Monoclinic Pt8SbP2 from first principles

Pt8SbP2 was derived from Pd8SbP2 (C2/m) by replacing Pd by Pt.

Structure relaxed by r2SCAN in our DFT code. Relaxed separately: the hybrid HSE06 (our DFT code), PBEsol (our DFT code) and the machine-learned potential PET-OMat-S.

Computing times, on virtual CPUs of a shared AMD EPYC server
Method | k-points | One run
r2SCAN (our DFT code) | 6×6×8 | 2.3 min on 1 CPU
r2SCAN (VASP) | 6×6×8 | not given
PBEsol (our DFT code) | 6×6×8 | 87 s on 1 CPU
r2SCAN (our DFT code, second run) | 6×6×8 | 78 s on 1 CPU
HSE06 (our DFT code) | 6×6×8 | 1.9 min on 12 CPUs
PET-OMat-S | n/a | under 1 s on 1 CPU
One run is the wall time to compute the 11-atom cell from scratch, at fixed geometry with those k-points, plus any analysis of its bands, orbitals and charges, which differs between methods.

The cell's proportions changed by 50% as it relaxed. The formation energy's elemental references include orthorhombic P. HSE06 tends to make a metal's bands too wide and its moments too large, so a GGA is often nearer to measurement. The density of states is a broadened average over interpolated bands, and can be 20% or more from the value at the Fermi level itself.

The crystal is monoclinic (C2/m). Its primitive cell in extended XYZ format, in Å:
11
Lattice="0.8995 -6.7808 3.6213 0.8995 6.7808 3.6213 -3.6452 0 -0.1264" pbc="T T T"
P -0.923 -1.967 3.558
P -0.923 1.967 3.558
Pt 0.9 -3.38 3.621
Pt 0.9 3.38 3.621
Pt 0.042 0 2.586
Pt -1.888 0 4.53
Pt -1.804 1.826 1.319
Pt -0.043 -1.826 5.797
Pt -0.043 1.826 5.797
Pt -1.804 -1.826 1.319
Sb 0 0 0

Property | Method and value
Formation energy (eV/atom) | r2SCAN gives −0.289, HSE06 gives −0.408, PBEsol gives −0.275, PET-OMat-S gives −0.270
Volume per atom (Å³) | r2SCAN gives 16.13, HSE06 gives 15.90, PBEsol gives 15.83, PET-OMat-S gives 16.43
Density of states within 0.4 eV of E_F (states/eV per atom) | r2SCAN gives 0.39, HSE06 gives 0.30, PBEsol gives 0.42
Highest phonon at Γ (cm⁻¹) | PBEsol gives 385, PET-OMat-S gives 363

It has no band gap in r2SCAN. It has none in HSE06 either.

At 0 K, PBEsol finds a vibration that is very soft or unstable.